Relaxed structures: SnSSe

In a sheet of SnSSe, every Sn atom was replaced by Ti, Ge, Zr or W. Each began in the structure of SnSSe, and the atoms and the in-plane lattice relaxed within its symmetry.

A sheet of WSSe, unstable to distortion according to a learned potential, relaxed in PBEsol (VASP):
3
Lattice="3.1718 0 0 -1.5859 2.7469 0 0 0 16.0503" pbc="T T F"
Se 1.586 0.916 6.341
W 0 0 8.128
S 0 1.831 9.685

A sheet of TiSSe, held on the lattice of SnSSe, relaxed in PBEsol (VASP):
3
Lattice="3.7244 0 0 -1.8622 3.2254 0 0 0 16.0735" pbc="T T F"
Se 1.862 1.075 6.665
Ti 0 0 8.171
S 0 2.15 9.348
